Relaxed structures: Co2FeSi

In Co2FeSi, one Si atom in 8 was replaced by Li, Ni or Zn. All runs used one cell of 32 atoms, in which the atoms and the lattice relaxed.

Li substituting for Si in Co2FeSi (Fm-3m), 1 in 8, spin-polarized, relaxed in r2SCAN (our DFT code):
{"group": "Fm-3m", "cell": {"a": 11.168}, "sites": [["Co", "32f", 0.1243, 0.1243, 0.1243], ["Co", "32f", 0.1268, 0.1268, 0.3732], ["Fe", "8c", 0.25, 0.25, 0.25], ["Fe", "24e", 0, 0, 0.2524], ["Li", "4b", 0, 0, 0.5], ["Si", "4a", 0, 0, 0], ["Si", "24d", 0, 0.25, 0.25]]}

Li substituting for Si in Co2FeSi (Fm-3m), 1 in 8, spin-polarized, relaxed in PBEsol (our DFT code):
{"group": "Fm-3m", "cell": {"a": 11.091}, "sites": [["Co", "32f", 0.1243, 0.1243, 0.1243], ["Co", "32f", 0.1265, 0.1265, 0.3735], ["Fe", "8c", 0.25, 0.25, 0.25], ["Fe", "24e", 0, 0, 0.2527], ["Li", "4b", 0, 0, 0.5], ["Si", "4a", 0, 0, 0], ["Si", "24d", 0, 0.25, 0.25]]}

Li substituting for Si in Co2FeSi (Fm-3m), 1 in 8, spin-polarized, relaxed in vdW-DF2 (VASP):
{"group": "Fm-3m", "cell": {"a": 11.454}, "sites": [["Co", "32f", 0.1241, 0.1241, 0.1241], ["Co", "32f", 0.1267, 0.1267, 0.3733], ["Fe", "8c", 0.25, 0.25, 0.25], ["Fe", "24e", 0, 0, 0.2534], ["Li", "4b", 0, 0, 0.5], ["Si", "4a", 0, 0, 0], ["Si", "24d", 0, 0.25, 0.25]]}

Li substituting for Si in Co2FeSi (Fm-3m), 1 in 8, spin-polarized, relaxed in r2SCAN+rVV10 (our DFT code):
{"group": "Fm-3m", "cell": {"a": 11.14}, "sites": [["Co", "32f", 0.1243, 0.1243, 0.1243], ["Co", "32f", 0.1267, 0.1267, 0.3733], ["Fe", "8c", 0.25, 0.25, 0.25], ["Fe", "24e", 0, 0, 0.2524], ["Li", "4b", 0, 0, 0.5], ["Si", "4a", 0, 0, 0], ["Si", "24d", 0, 0.25, 0.25]]}

Li substituting for Si in Co2FeSi (Fm-3m), 1 in 8, spin-polarized, relaxed in HSE06 (our DFT code):
{"group": "Fm-3m", "cell": {"a": 11.2}, "sites": [["Co", "32f", 0.1244, 0.1244, 0.1244], ["Co", "32f", 0.1271, 0.1271, 0.3729], ["Fe", "8c", 0.25, 0.25, 0.25], ["Fe", "24e", 0, 0, 0.2524], ["Li", "4b", 0, 0, 0.5], ["Si", "4a", 0, 0, 0], ["Si", "24d", 0, 0.25, 0.25]]}

Ni substituting for Si in Co2FeSi (Fm-3m), 1 in 8, spin-polarized, relaxed in r2SCAN (our DFT code):
{"group": "Fm-3m", "cell": {"a": 11.171}, "sites": [["Co", "32f", 0.1242, 0.1242, 0.1242], ["Co", "32f", 0.1272, 0.1272, 0.3728], ["Fe", "8c", 0.25, 0.25, 0.25], ["Fe", "24e", 0, 0, 0.2538], ["Ni", "4b", 0, 0, 0.5], ["Si", "4a", 0, 0, 0], ["Si", "24d", 0, 0.25, 0.25]]}

Ni substituting for Si in Co2FeSi (Fm-3m), 1 in 8, spin-polarized, relaxed in PBEsol (our DFT code):
{"group": "Fm-3m", "cell": {"a": 11.09}, "sites": [["Co", "32f", 0.1237, 0.1237, 0.1237], ["Co", "32f", 0.1281, 0.1281, 0.3719], ["Fe", "8c", 0.25, 0.25, 0.25], ["Fe", "24e", 0, 0, 0.2564], ["Ni", "4b", 0, 0, 0.5], ["Si", "4a", 0, 0, 0], ["Si", "24d", 0, 0.25, 0.25]]}

Ni substituting for Si in Co2FeSi (Fm-3m), 1 in 8, spin-polarized, relaxed in vdW-DF2 (VASP):
{"group": "Fm-3m", "cell": {"a": 11.454}, "sites": [["Co", "32f", 0.1235, 0.1235, 0.1235], ["Co", "32f", 0.1284, 0.1284, 0.3716], ["Fe", "8c", 0.25, 0.25, 0.25], ["Fe", "24e", 0, 0, 0.2565], ["Ni", "4b", 0, 0, 0.5], ["Si", "4a", 0, 0, 0], ["Si", "24d", 0, 0.25, 0.25]]}

Ni substituting for Si in Co2FeSi (Fm-3m), 1 in 8, spin-polarized, relaxed in r2SCAN+rVV10 (our DFT code):
{"group": "Fm-3m", "cell": {"a": 11.14}, "sites": [["Co", "32f", 0.1242, 0.1242, 0.1242], ["Co", "32f", 0.1273, 0.1273, 0.3727], ["Fe", "8c", 0.25, 0.25, 0.25], ["Fe", "24e", 0, 0, 0.2541], ["Ni", "4b", 0, 0, 0.5], ["Si", "4a", 0, 0, 0], ["Si", "24d", 0, 0.25, 0.25]]}

Ni substituting for Si in Co2FeSi (Fm-3m), 1 in 8, spin-polarized, relaxed in HSE06 (our DFT code):
{"group": "Fm-3m", "cell": {"a": 11.253}, "sites": [["Co", "32f", 0.1248, 0.1248, 0.1248], ["Co", "32f", 0.1254, 0.1254, 0.3746], ["Fe", "8c", 0.25, 0.25, 0.25], ["Fe", "24e", 0, 0, 0.2498], ["Ni", "4b", 0, 0, 0.5], ["Si", "4a", 0, 0, 0], ["Si", "24d", 0, 0.25, 0.25]]}

Zn substituting for Si in Co2FeSi (Fm-3m), 1 in 8, spin-polarized, relaxed in r2SCAN (our DFT code):
{"group": "Fm-3m", "cell": {"a": 11.201}, "sites": [["Co", "32f", 0.1243, 0.1243, 0.1243], ["Co", "32f", 0.1276, 0.1276, 0.3724], ["Fe", "8c", 0.25, 0.25, 0.25], ["Fe", "24e", 0, 0, 0.2516], ["Si", "4a", 0, 0, 0], ["Si", "24d", 0, 0.25, 0.25], ["Zn", "4b", 0, 0, 0.5]]}

Zn substituting for Si in Co2FeSi (Fm-3m), 1 in 8, spin-polarized, relaxed in PBEsol (our DFT code):
{"group": "Fm-3m", "cell": {"a": 11.118}, "sites": [["Co", "32f", 0.1242, 0.1242, 0.1242], ["Co", "32f", 0.1276, 0.1276, 0.3724], ["Fe", "8c", 0.25, 0.25, 0.25], ["Fe", "24e", 0, 0, 0.2521], ["Si", "4a", 0, 0, 0], ["Si", "24d", 0, 0.25, 0.25], ["Zn", "4b", 0, 0, 0.5]]}

Zn substituting for Si in Co2FeSi (Fm-3m), 1 in 8, spin-polarized, relaxed in vdW-DF2 (VASP):
{"group": "Fm-3m", "cell": {"a": 11.487}, "sites": [["Co", "32f", 0.1241, 0.1241, 0.1241], ["Co", "32f", 0.1282, 0.1282, 0.3718], ["Fe", "8c", 0.25, 0.25, 0.25], ["Fe", "24e", 0, 0, 0.2523], ["Si", "4a", 0, 0, 0], ["Si", "24d", 0, 0.25, 0.25], ["Zn", "4b", 0, 0, 0.5]]}

Zn substituting for Si in Co2FeSi (Fm-3m), 1 in 8, spin-polarized, relaxed in r2SCAN+rVV10 (our DFT code):
{"group": "Fm-3m", "cell": {"a": 11.172}, "sites": [["Co", "32f", 0.1243, 0.1243, 0.1243], ["Co", "32f", 0.1275, 0.1275, 0.3725], ["Fe", "8c", 0.25, 0.25, 0.25], ["Fe", "24e", 0, 0, 0.2516], ["Si", "4a", 0, 0, 0], ["Si", "24d", 0, 0.25, 0.25], ["Zn", "4b", 0, 0, 0.5]]}

Zn substituting for Si in Co2FeSi (Fm-3m), 1 in 8, spin-polarized, relaxed in HSE06 (our DFT code):
{"group": "Fm-3m", "cell": {"a": 11.234}, "sites": [["Co", "32f", 0.1244, 0.1244, 0.1244], ["Co", "32f", 0.1278, 0.1278, 0.3722], ["Fe", "8c", 0.25, 0.25, 0.25], ["Fe", "24e", 0, 0, 0.2514], ["Si", "4a", 0, 0, 0], ["Si", "24d", 0, 0.25, 0.25], ["Zn", "4b", 0, 0, 0.5]]}
